Cubic Ir4In5Ga3 from first principles

Ir4In5Ga3 was derived from PtIn2 (Fm-3m) by replacing 37.5% of the In by Ga in an ordered pattern, then replacing Pt by Ir.

How was it computed?
We optimised the atoms and lattice with plane-wave r2SCAN, keeping the symmetry. For comparison we relaxed it with PBEsol and the machine-learned potential MACE-MPA-0.

Computing times, on virtual CPUs of a shared Intel Xeon (Granite Rapids) server
Method | k-points | One run
r2SCAN | 5×5×5 | 99 s on 1 CPU
PBEsol | 5×5×5 | 88 s on 1 CPU
r2SCAN (second run) | 5×5×5 | 29 s on 1 CPU
MACE-MPA-0 | n/a | under 1 s on 1 CPU
One run is the wall time to compute the 12-atom cell from scratch, at fixed geometry with those k-points, plus any analysis of its bands, orbitals and charges, which differs between methods.

The density of states is a broadened average over interpolated bands, and can be 20% or more from the value at the Fermi level itself.

What does the calculation predict?
Property | r2SCAN | PBEsol | MACE-MPA-0
Formation energy (eV/atom) | −0.278 | −0.170 | −0.190
Volume per atom (Å³) | 19.79 | 19.57 | 20.40
Bulk modulus (GPa) | n/a | n/a | 100
Density of states within 0.4 eV of E_F (states/eV per atom) | 0.45 | 0.46 | n/a

It has no band gap in r2SCAN, and the states at the Fermi level are mainly Ir d and In p.

What is known of its stability?
At 0 K, MACE-MPA-0 finds no imaginary vibration at the zone centre.

Where are the atoms?
data_Ir4In5Ga3
_symmetry_space_group_name_H-M 'P-43m'
_symmetry_Int_Tables_number 215
_cell_length_a 6.193
_cell_length_b 6.193
_cell_length_c 6.193
_cell_angle_alpha 90
_cell_angle_beta 90
_cell_angle_gamma 90
loop_
_atom_site_label
_atom_site_fract_x
_atom_site_fract_y
_atom_site_fract_z
Ga1 0 0.5 0.5
In1 0 0 0
In2 0 0 0.5
In3 0.5 0.5 0.5
Ir1 0.2561 0.2561 0.2561